Trigonal Sc3AlTe6 from first principles

This crystal was built from Sc2Te3 (R-3) by replacing 25% of the Sc by Al in an ordered pattern.

Method
The geometry is from r2SCAN (VASP, 450 eV cutoff) under symmetry constraints. Single-point runs followed with the hybrid HSE06 (VASP). Values from PBEsol (GPAW) follow a separate relaxation.

Computing times, on virtual CPUs of a shared Intel Xeon server
Method | k-points | One run
r2SCAN (VASP) | 5×5×5 | not given
PBEsol (GPAW) | 5×5×5 | 16 min on 2 CPUs
SCAN+rVV10 (VASP) | 5×5×5 | not given
CAM-B3LYP (VASP) | 3×3×3 | not given
HSE06 (VASP) | 3×3×3 | not given
One run is the wall time to compute the 10-atom cell from scratch, at fixed geometry with those k-points, plus any analysis of its bands, orbitals and charges, which differs between methods.

Spin-orbit coupling is left out of the properties listed below, though the crystal holds Te.

Structure
The crystal is trigonal (R-3). Its primitive cell in POSCAR format:
Sc3AlTe6
1.0
3.5727 2.0627 6.6083
-3.5727 2.0627 6.6083
0 -4.1254 6.6083
Al Sc Te
1 3 6
Direct
0 0 0
0.5 0.5 0.5
0.8271 0.8271 0.8271
0.1729 0.1729 0.1729
0.088 0.4011 0.7533
0.912 0.5989 0.2467
0.4011 0.7533 0.088
0.5989 0.2467 0.912
0.7533 0.088 0.4011
0.2467 0.912 0.5989

Properties
Property | r2SCAN | HSE06 | PBEsol
Band gap (eV) | 0.48 | 0.78 | 0.00
Formation energy (eV/atom) | −1.173 | n/a | −0.995
Volume per atom (Å³) | 29.22 | n/a | 27.36
Bulk modulus (GPa) | 39 | n/a | 39
Harmonic-mean electron mass (m_e) | 0.564 | n/a | n/a
Harmonic-mean hole mass (m_e) | 0.25 | n/a | n/a

In r2SCAN the gap is indirect; the valence edge is mainly Te p; the conduction edge is mainly Sc d. CAM-B3LYP typically makes a semiconductor's gap 2.5 eV too wide. The hybrid CAM-B3LYP in the program VASP disagrees on the band gap, giving 3.13 eV.

Stability
At 0 K, the machine-learned potential SevenNet-l3i5 finds no imaginary vibration in a supercell of 80 atoms. Its r2SCAN energy of mixing from Sc2Te3 and Al2Te3 in the R-3 structure is +23 meV/atom.